CsKHgTe (P4222)

This crystal was modelled from CsRbHgTe (F-43m) by rearranging the Rb and Cs atoms into a pattern of space group P4222, then replacing Rb by K.

We optimised the atoms and lattice with plane-wave HSE06 in VASP, keeping the symmetry. We then ran r2SCAN+D3(BJ) (VASP) on the result. For comparison we relaxed it with r2SCAN (VASP) and the machine-learned potential MACE-MPA-0.

Computing times, on virtual CPUs of a shared Intel Xeon server
Method | k-points | One run
HSE06 (VASP) | 2×2×2 | 5.3 min on 16 CPUs
r2SCAN (VASP) | 3×3×3 | 6.3 min on 4 CPUs
r2SCAN+D3(BJ) (VASP) | 3×3×3 | 8.4 min on 2 CPUs
mTASK (VASP) | 3×3×3 | 32 min on 2 CPUs
revM06 (VASP) | 2×2×2 | 5.5 min on 16 CPUs
MACE-MPA-0 | n/a | under 1 s on 1 CPU
One run is the wall time to compute the 16-atom cell from scratch, at fixed geometry with those k-points, plus any analysis of its bands, orbitals and charges, which differs between methods. Semilocal runs correct the energies, forces and stresses of HSE06 (VASP) for a coarse k-mesh, and a single run's time leaves them out.

Spin-orbit coupling is left out of the properties listed below, though the crystal holds Hg and Te. The HSE06 k-mesh is coarse, which can put its gap about 0.05 eV off.

Tetragonal, P4222 (No. 93), with a = 8.719 Å, c = 8.800 Å
K 2c (0, 1/2, 0), 2b (1/2, 1/2, 0)
Cs 2a (0, 0, 0), 2d (1/2, 0, 0)
Te 4n (0.269, 0.269, 1/4)
Hg 4o (0.271, 0.729, 1/4)

Property | Method and value
Band gap (eV) | HSE06 gives 2.36, r2SCAN gives 2.13, r2SCAN+D3(BJ) gives 2.11
Formation energy (eV/atom) | HSE06 gives −0.835, r2SCAN gives −0.915, MACE-MPA-0 gives −0.772
Volume per atom (Å³) | HSE06 gives 41.81, r2SCAN gives 40.76, MACE-MPA-0 gives 41.32
Harmonic-mean electron mass (m_e) | r2SCAN gives 0.513
Harmonic-mean hole mass (m_e) | r2SCAN gives 0.77

In HSE06 the gap is direct in this ordered cell; the valence edge is mainly Te p. mTASK in the program VASP disagrees on the band gap, giving 3.69 eV. revM06 typically makes a semiconductor's gap 1.3 eV too wide. The hybrid revM06 in the program VASP disagrees on the band gap, giving 3.61 eV.

At 0 K, MACE-MPA-0 finds a vibration that is very soft or unstable.